Relaxed structures: NbWO4

Films of NbWO4 with (010) faces were cut to different thicknesses. Each has the bulk's composition, and bare surfaces. Indices refer to the conventional cell of the ordered crystal (Cmmm). On the tetragonal axes of the simpler crystal in which Nb and W aren't told apart, (010) is of the type {110}. The in-plane lattice was held at the bulk's, and all atoms relaxed.

The (010) surface of NbWO4 (Cmmm), 10.5 Å film, relaxed in PBEsol (Quantum ESPRESSO):
18
Lattice="2.7623 0 0 0 6.9896 0 0 0 23.0013" pbc="T T F"
O 0 0 6.534
W 1.381 0 7.895
O 1.381 1.977 7.905
O 1.381 5.013 7.905
Nb 0 3.495 8.109
O 0 0 9.41
O 0 3.495 9.996
Nb 0 0 11.501
O 1.381 1.537 11.501
W 1.381 3.495 11.501
O 1.381 5.453 11.501
O 0 3.495 13.005
O 0 0 13.592
Nb 0 3.495 14.893
W 1.381 0 15.107
O 1.381 1.977 15.096
O 1.381 5.013 15.096
O 0 0 16.467
